Tetragonal CaZr2Mo from first principles

CaZr2Mo was built from MgZr2Mo (P4/mmm) by replacing Mg by Ca.

VASP relaxed the cell in r2SCAN, with PBE PAW potentials (Ca_sv, Zr_sv, Mo_sv), a 520 eV cutoff, Gaussian smearing of 0.1 eV. That geometry also served for PBEsol+SOC (VASP) and RPA@r2SCAN (VASP). A copy was also relaxed with PBEsol (GPAW).

Computing times, on virtual CPUs of a shared Intel Xeon server
Method | k-points | One run
r2SCAN (VASP) | 11×11×5 | not given
r2SCAN (GPAW) | 11×11×5 | 4.8 min on 4 CPUs
PBEsol (GPAW) | 11×11×5 | 3.3 min on 2 CPUs
PBEsol+SOC (VASP) | 11×11×5 | not given
TM (VASP) | 11×11×5 | not given
revTPSS (VASP) | 11×11×5 | not given
RPA@r2SCAN (VASP) | n/a | not given
PBEsol+DMFT (w2dynamics) | 12×12×6 | not given
One run is the wall time to compute the 4-atom cell from scratch, at fixed geometry with those k-points, plus any analysis of its bands, orbitals and charges, which differs between methods. The RPA's time for a cell covers about twenty starts of its program, on the primitive cell and several k-meshes, which count as one run. DMFT's k-points and times are for primitive cells, which can have fewer atoms, and one run covers its bands and all the iterations of its loop.

The cell's proportions changed by 28% as it relaxed. The RPA's numerical error is about 5 meV per atom in a crystal with a clear gap and 15 in one without, or at times three times that, so it doesn't resolve smaller differences. The Fermi velocity is from interpolated bands, which at times puts it 10 to 20% too low. The density of states is a broadened average over interpolated bands, and can be 20% or more from the value at the Fermi level itself.

The crystal is tetragonal (P4/mmm). Its primitive cell in POSCAR format:
CaZr2Mo
1.0
0 2.3916 -2.3916
0 2.3916 2.3916
8.8754 0 0
Ca Zr Mo
1 2 1
Direct
0 0 0
0.5 0.5 0.3283
0.5 0.5 0.6717
0 0 0.5

At 0 K, the machine-learned potential PET-OMat-S finds no imaginary vibration in a supercell of 64 atoms. In r2SCAN it is unstable against its elements.

Formation energy (eV/atom): r2SCAN gives 0.140, PBEsol gives 0.139, RPA@r2SCAN gives 0.193
Volume per atom (Å³): r2SCAN gives 25.38, PBEsol gives 24.10
Density of states at E_F (states/eV per atom): r2SCAN gives 0.83, PBEsol gives 0.97, PBEsol+SOC gives 0.96
Mean Fermi velocity (10⁵ m/s): r2SCAN gives 2.7, PBEsol gives 2.4, PBEsol+SOC gives 2.4

It has no band gap in r2SCAN, and the states at the Fermi level are mainly Zr d and Mo d. Dynamical mean-field theory (PBEsol+DMFT in w2dynamics; U = 3.2 eV and J = 0.53 eV on Mo d) describes the paramagnet at 600 K. Such results depend on U and J. The paramagnet is a Fermi liquid. It has a mass enhancement of 1.0 and no large unscreened d moment.